Crystal record: HfCoNi (Imma)

HfCoNi was built from ZrNi2 (Fd-3m) by replacing Zr by Hf, then making a 1 + 1 superlattice of Ni and Co (001) planes.

We optimised the atoms and lattice with plane-wave PBE in Quantum ESPRESSO, keeping the symmetry. We then ran r2SCAN (VASP) and optB88-vdW (VASP) on the result. For comparison we relaxed it with the machine-learned potential PET-OMat-S.

Computing times, on virtual CPUs of a shared server
Method | k-points | One run
PBE (Quantum ESPRESSO) | 11×11×11 | 5 min on 16 CPUs
optB88-vdW (VASP) | 11×11×11 | not given
r2SCAN (VASP) | 11×11×11 | not given
PET-OMat-S | n/a | under 1 s on 1 CPU
One run is the wall time to compute the 6-atom cell from scratch, at fixed geometry with those k-points, plus any analysis of its bands, orbitals and charges, which differs between methods.

The density of states is a broadened average over interpolated bands, and can be 20% or more from the value at the Fermi level itself. Bulk HfCoNi (1 + 1 superlattice) was computed with parallel spins. At its relaxed geometry under PBE, one antiparallel start ends within 15 meV per magnetic atom, so the true order is left open.

The crystal is orthorhombic (Imma). Its primitive cell in fractional coordinates:
a, b, c = 4.893, 4.837, 4.879 Å; α, β, γ = 60.29°, 120.09°, 90°
Co 0.375 0.375 0.25
Co 0.875 0.375 0.25
Ni 0.375 0.875 0.75
Ni 0.375 0.375 0.75
Hf 0.9994 0.0006 0.9988
Hf 0.7506 0.7494 0.5012

At 0 K, PET-OMat-S finds no imaginary vibration in a supercell of 48 atoms.

Property | Method and value
Formation energy (eV/atom) | PBE gives −0.396, PET-OMat-S gives −0.421
Spin moment per atom (μB) | PBE gives 0.13, r2SCAN gives 0.30, optB88-vdW gives 0.00
Volume per atom (Å³) | PBE gives 13.65, PET-OMat-S gives 13.59
Bulk modulus (GPa) | PET-OMat-S gives 173
Density of states within 0.4 eV of E_F (states/eV per atom) | PBE gives 1.07, r2SCAN gives 0.87, optB88-vdW gives 1.09

It has no band gap in PBE, and the states at the Fermi level are mainly Co d and Ni d. In VASP, PBE gives a spin moment per atom of 0.07 μB.